Relaxed structures: Si5GeSn4

In Si5GeSn4 at 4 GPa, every Si atom was replaced by V, Ta or Pb. Each began in the structure of Si5GeSn4, and the atoms and the lattice relaxed at 4 GPa within its symmetry.

Si5GeSn4 (I-4m2), at 4 GPa, relaxed in r2SCAN (our DFT code):
{"group": "I-4m2", "cell": {"a": 4.113, "c": 29.158}, "sites": [["Ge", "2b", 0, 0, 0.5], ["Si", "2d", 0, 0.5, 0.75], ["Si", "4f", 0, 0.5, 0.1472], ["Si", "4f", 0, 0.5, 0.5443], ["Sn", "4e", 0, 0, 0.0959], ["Sn", "4e", 0, 0, 0.3014]]}

Si5GeSn4 (I-4m2), at 4 GPa, relaxed in OFR2 (VASP):
{"group": "I-4m2", "cell": {"a": 4.092, "c": 29.002}, "sites": [["Ge", "2b", 0, 0, 0.5], ["Si", "2d", 0, 0.5, 0.75], ["Si", "4f", 0, 0.5, 0.1472], ["Si", "4f", 0, 0.5, 0.5443], ["Sn", "4e", 0, 0, 0.0959], ["Sn", "4e", 0, 0, 0.3014]]}

Si5GeSn4 (I-4m2), at 4 GPa, relaxed in r2SCAN+rVV10 (VASP):
{"group": "I-4m2", "cell": {"a": 4.111, "c": 29.152}, "sites": [["Ge", "2b", 0, 0, 0.5], ["Si", "2d", 0, 0.5, 0.75], ["Si", "4f", 0, 0.5, 0.1472], ["Si", "4f", 0, 0.5, 0.5441], ["Sn", "4e", 0, 0, 0.0958], ["Sn", "4e", 0, 0, 0.3014]]}

Pb5GeSn4 (I-4m2), at 4 GPa, relaxed in r2SCAN (our DFT code):
{"group": "I-4m2", "cell": {"a": 4.585, "c": 32.432}, "sites": [["Ge", "2b", 0, 0, 0.5], ["Pb", "2d", 0, 0.5, 0.75], ["Pb", "4f", 0, 0.5, 0.1474], ["Pb", "4f", 0, 0.5, 0.5448], ["Sn", "4e", 0, 0, 0.0963], ["Sn", "4e", 0, 0, 0.3013]]}

Pb5GeSn4 (I-4m2), at 4 GPa, relaxed in PBEsol (our DFT code):
{"group": "I-4m2", "cell": {"a": 4.567, "c": 32.236}, "sites": [["Ge", "2b", 0, 0, 0.5], ["Pb", "2d", 0, 0.5, 0.75], ["Pb", "4f", 0, 0.5, 0.1473], ["Pb", "4f", 0, 0.5, 0.5446], ["Sn", "4e", 0, 0, 0.0961], ["Sn", "4e", 0, 0, 0.3013]]}

Pb5GeSn4 (I-4m2), at 4 GPa, relaxed in OFR2 (VASP):
{"group": "I-4m2", "cell": {"a": 4.555, "c": 32.186}, "sites": [["Ge", "2b", 0, 0, 0.5], ["Pb", "2d", 0, 0.5, 0.75], ["Pb", "4f", 0, 0.5, 0.1474], ["Pb", "4f", 0, 0.5, 0.5447], ["Sn", "4e", 0, 0, 0.0963], ["Sn", "4e", 0, 0, 0.3013]]}

Pb5GeSn4 (I-4m2), at 4 GPa, relaxed in r2SCAN+rVV10 (VASP):
{"group": "I-4m2", "cell": {"a": 4.569, "c": 32.306}, "sites": [["Ge", "2b", 0, 0, 0.5], ["Pb", "2d", 0, 0.5, 0.75], ["Pb", "4f", 0, 0.5, 0.1475], ["Pb", "4f", 0, 0.5, 0.545], ["Sn", "4e", 0, 0, 0.0964], ["Sn", "4e", 0, 0, 0.3012]]}

Pb5GeSn4 (I-4m2), at 4 GPa, relaxed in HSE06 (our DFT code):
{"group": "I-4m2", "cell": {"a": 4.578, "c": 32.326}, "sites": [["Ge", "2b", 0, 0, 0.5], ["Pb", "2d", 0, 0.5, 0.75], ["Pb", "4f", 0, 0.5, 0.1475], ["Pb", "4f", 0, 0.5, 0.545], ["Sn", "4e", 0, 0, 0.0964], ["Sn", "4e", 0, 0, 0.3012]]}

Pb5GeSn4 (I-4m2), at 4 GPa, relaxed in LDA (CP2K):
{"group": "I-4m2", "cell": {"a": 4.457, "c": 31.441}, "sites": [["Ge", "2b", 0, 0, 0.5], ["Pb", "2d", 0, 0.5, 0.75], ["Pb", "4f", 0, 0.5, 0.1476], ["Pb", "4f", 0, 0.5, 0.5453], ["Sn", "4e", 0, 0, 0.0965], ["Sn", "4e", 0, 0, 0.3012]]}
